Relaxed structures: Sn2Ge5Si5

One point defect at a time was put into Sn2Ge5Si5: Ge-on-Si antisite (next to 4 Sn); Cu interstitial. The perfect cell has 48 atoms. Its lattice was held, and the atoms relaxed.

Sn2Ge5Si5 (P-4m2), relaxed in r2SCAN (our DFT code):
{"group": "P-4m2", "cell": {"a": 4.048, "c": 17.182}, "sites": [["Ge", "1a", 0, 0, 0], ["Ge", "2g", 0, 0.5, 0.2393], ["Ge", "2g", 0, 0.5, 0.9179], ["Si", "1c", 0.5, 0.5, 0.5], ["Si", "2e", 0, 0, 0.3178], ["Si", "2f", 0.5, 0.5, 0.1604], ["Sn", "2g", 0, 0.5, 0.5908]]}

Sn2Ge5Si5 (P-4m2), relaxed in PBEsol (our DFT code):
{"group": "P-4m2", "cell": {"a": 4.044, "c": 17.13}, "sites": [["Ge", "1b", 0.5, 0.5, 0], ["Ge", "2g", 0, 0.5, 0.0823], ["Ge", "2g", 0, 0.5, 0.7606], ["Si", "1d", 0, 0, 0.5], ["Si", "2e", 0, 0, 0.1606], ["Si", "2f", 0.5, 0.5, 0.3178], ["Sn", "2g", 0, 0.5, 0.4092]]}

Sn2Ge5Si5 (P-4m2), relaxed in LDA (CP2K):
{"group": "P-4m2", "cell": {"a": 3.995, "c": 16.914}, "sites": [["Ge", "1a", 0, 0, 0], ["Ge", "2g", 0, 0.5, 0.2398], ["Ge", "2g", 0, 0.5, 0.9179], ["Si", "1c", 0.5, 0.5, 0.5], ["Si", "2e", 0, 0, 0.3186], ["Si", "2f", 0.5, 0.5, 0.1607], ["Sn", "2g", 0, 0.5, 0.5904]]}

A neutral Ge-on-Si antisite (next to 4 Sn) in Sn2Ge5Si5 (P-4m2), 48-atom cell, relaxed in r2SCAN (our DFT code):
{"group": "I-4m2", "cell": {"a": 8.097, "c": 34.365}, "sites": [["Ge", "2c", 0, 0.5, 0.25], ["Ge", "8g", 0.25, 0.25, 0], ["Ge", "8i", 0, 0.2499, 0.541], ["Ge", "8i", 0, 0.2499, 0.3804], ["Ge", "8i", 0, 0.25, 0.0411], ["Ge", "8i", 0, 0.2507, 0.8806], ["Si", "2d", 0, 0.5, 0.75], ["Si", "4e", 0, 0, 0.0802], ["Si", "4e", 0, 0, 0.25], ["Si", "4e", 0, 0, 0.4199], ["Si", "4f", 0, 0.5, 0.0802], ["Si", "4f", 0, 0.5, 0.5799], ["Si", "16j", 0.2494, 0.2504, 0.6587], ["Sn", "8i", 0, 0.2473, 0.204], ["Sn", "8i", 0, 0.2501, 0.7046]]}

A neutral Ge-on-Si antisite (next to 4 Sn) in Sn2Ge5Si5 (P-4m2), 48-atom cell, relaxed in PBEsol (our DFT code):
{"group": "I-4m2", "cell": {"a": 8.087, "c": 34.26}, "sites": [["Ge", "2c", 0, 0.5, 0.25], ["Ge", "8g", 0.25, 0.25, 0], ["Ge", "8i", 0, 0.2498, 0.5411], ["Ge", "8i", 0, 0.2499, 0.3804], ["Ge", "8i", 0, 0.25, 0.0411], ["Ge", "8i", 0, 0.2508, 0.8806], ["Si", "2d", 0, 0.5, 0.75], ["Si", "4e", 0, 0, 0.0803], ["Si", "4e", 0, 0, 0.25], ["Si", "4e", 0, 0, 0.4198], ["Si", "4f", 0, 0.5, 0.0803], ["Si", "4f", 0, 0.5, 0.58], ["Si", "16j", 0.2493, 0.2504, 0.6587], ["Sn", "8i", 0, 0.2471, 0.204], ["Sn", "8i", 0, 0.2501, 0.7046]]}

A neutral Ge-on-Si antisite (next to 4 Sn) in Sn2Ge5Si5 (P-4m2), 48-atom cell, relaxed in LDA (CP2K):
{"group": "I-4m2", "cell": {"a": 7.99, "c": 33.828}, "sites": [["Ge", "2c", 0, 0.5, 0.25], ["Ge", "8g", 0.25, 0.25, 0], ["Ge", "8i", 0, 0.2499, 0.5409], ["Ge", "8i", 0, 0.2499, 0.3802], ["Ge", "8i", 0, 0.25, 0.041], ["Ge", "8i", 0, 0.2506, 0.8803], ["Si", "2d", 0, 0.5, 0.75], ["Si", "4e", 0, 0, 0.0803], ["Si", "4e", 0, 0, 0.25], ["Si", "4e", 0, 0, 0.4197], ["Si", "4f", 0, 0.5, 0.0803], ["Si", "4f", 0, 0.5, 0.5801], ["Si", "16j", 0.2494, 0.2503, 0.6591], ["Sn", "8i", 0, 0.2475, 0.2043], ["Sn", "8i", 0, 0.25, 0.7048]]}

A neutral Cu interstitial in Sn2Ge5Si5 (P-4m2), 48-atom cell, relaxed in r2SCAN (our DFT code):
49
Lattice="0 8.0965 0 -8.0965 0 0 4.0483 4.0483 17.1823" pbc="T T T"
Ge -4.044 0 0.001
Ge -0.004 0 0.001
Ge -4.046 4.048 0.003
Ge -0.002 4.048 0.003
Ge -6.072 4.048 1.408
Ge -2.024 4.048 1.411
Ge -6.072 8.097 1.405
Ge -2.024 8.097 1.412
Si -6.072 2.023 2.744
Si -2.024 2.025 2.747
Si -6.072 6.074 2.744
Si -2.024 6.072 2.747
Ge -4.049 2.026 4.096
Ge 0.001 2.026 4.096
Ge -4.049 6.071 4.096
Ge 0.001 6.071 4.096
Si -4.052 4.048 5.438
Si 0.003 4.048 5.438
Si -4.043 8.097 5.436
Si -0.006 8.097 5.436
Sn -6.072 4.048 7.015
Sn -2.024 4.048 7.002
Sn -6.072 8.097 6.998
Sn -2.024 8.097 7.012
Si -2.024 2.026 8.565
Si -2.024 6.071 8.565
Si 2.024 6.082 8.606
Si 2.024 10.111 8.606
Sn -4.019 6.045 10.16
Sn -0.029 6.045 10.16
Cu 2.024 8.097 10.167
Sn -4.019 10.148 10.16
Sn -0.029 10.148 10.16
Si -4.051 8.097 11.727
Si 0.003 8.097 11.727
Si -4.045 4.048 11.761
Si -0.003 4.048 11.761
Ge -2.024 4.048 13.108
Ge 2.024 4.048 13.091
Ge -2.024 8.097 13.088
Ge 2.024 8.097 13.079
Si -2.024 6.075 14.449
Si 2.024 6.072 14.438
Si -2.024 10.118 14.449
Si 2.024 10.121 14.438
Ge -4.048 6.074 15.778
Ge 0 6.074 15.778
Ge -4.048 10.119 15.778
Ge 0 10.119 15.778

A neutral Cu interstitial in Sn2Ge5Si5 (P-4m2), 48-atom cell, relaxed in PBEsol (our DFT code):
49
Lattice="0 8.087 0 -8.087 0 0 4.0435 4.0435 17.1302" pbc="T T T"
Ge -4.039 0 0.001
Ge -0.005 0 0.001
Ge -4.041 4.044 0.003
Ge -0.003 4.044 0.003
Ge -6.065 4.044 1.405
Ge -2.022 4.044 1.41
Ge -6.065 8.087 1.403
Ge -2.022 8.087 1.412
Si -6.065 2.021 2.736
Si -2.022 2.023 2.742
Si -6.065 6.066 2.736
Si -2.022 6.064 2.742
Ge -4.046 2.024 4.084
Ge 0.002 2.024 4.084
Ge -4.046 6.063 4.084
Ge 0.002 6.063 4.084
Si -4.049 4.044 5.423
Si 0.006 4.044 5.423
Si -4.038 8.087 5.417
Si -0.006 8.087 5.417
Sn -6.065 4.044 7.001
Sn -2.022 4.044 6.979
Sn -6.065 8.087 6.975
Sn -2.022 8.087 6.986
Si -2.022 2.022 8.536
Si -2.022 6.065 8.536
Si 2.022 6.079 8.581
Si 2.022 10.095 8.581
Sn -4.013 6.039 10.129
Sn -0.031 6.039 10.129
Cu 2.022 8.087 10.143
Sn -4.013 10.135 10.129
Sn -0.031 10.135 10.129
Si -4.042 4.044 11.726
Si -0.001 4.044 11.726
Si -4.043 8.087 11.693
Si 0 8.087 11.693
Ge 2.022 8.087 13.039
Ge -2.022 4.044 13.066
Ge 2.022 4.044 13.052
Ge -2.022 8.087 13.051
Si -2.022 6.066 14.403
Si 2.022 6.065 14.392
Si -2.022 10.108 14.403
Si 2.022 10.109 14.392
Ge -4.044 6.067 15.728
Ge 0.001 6.067 15.728
Ge -4.044 10.107 15.728
Ge 0.001 10.107 15.728

A neutral Cu interstitial in Sn2Ge5Si5 (P-4m2), 48-atom cell, relaxed in LDA (CP2K):
49
Lattice="0 7.9902 0 -7.9902 0 0 3.9951 3.9951 16.9142" pbc="T T T"
Ge -3.991 0 0.001
Ge -0.004 0 0.001
Ge -3.993 3.995 0.003
Ge -0.002 3.995 0.003
Ge -5.993 3.995 1.382
Ge -1.998 3.995 1.387
Ge -5.993 7.99 1.38
Ge -1.998 7.99 1.389
Si -5.993 1.996 2.702
Si -1.998 1.999 2.708
Si -5.993 5.994 2.702
Si -1.998 5.991 2.708
Ge -3.997 2 4.036
Ge 0.002 2 4.036
Ge -3.997 5.991 4.036
Ge 0.002 5.991 4.036
Si -3.998 3.995 5.366
Si 0.003 3.995 5.366
Si -3.989 7.99 5.361
Si -0.006 7.99 5.361
Sn -5.993 3.995 6.911
Sn -1.998 3.995 6.897
Sn -5.993 7.99 6.888
Sn -1.998 7.99 6.902
Si -1.998 1.997 8.427
Si -1.998 5.993 8.427
Si 1.998 6.002 8.468
Si 1.998 9.978 8.468
Sn -3.963 5.966 9.995
Sn -0.032 5.966 9.995
Cu 1.998 7.99 10.024
Sn -3.963 10.015 9.995
Sn -0.032 10.015 9.995
Si -3.99 7.99 11.538
Si -0.005 7.99 11.538
Si -3.993 3.995 11.564
Si -0.002 3.995 11.564
Ge -1.998 3.995 12.894
Ge 1.998 3.995 12.88
Ge -1.998 7.99 12.89
Ge 1.998 7.99 12.877
Si -1.998 5.991 14.222
Si 1.998 5.99 14.211
Si -1.998 9.989 14.222
Si 1.998 9.991 14.211
Ge -3.996 5.994 15.536
Ge 0.001 5.994 15.536
Ge -3.996 9.986 15.536
Ge 0.001 9.986 15.536
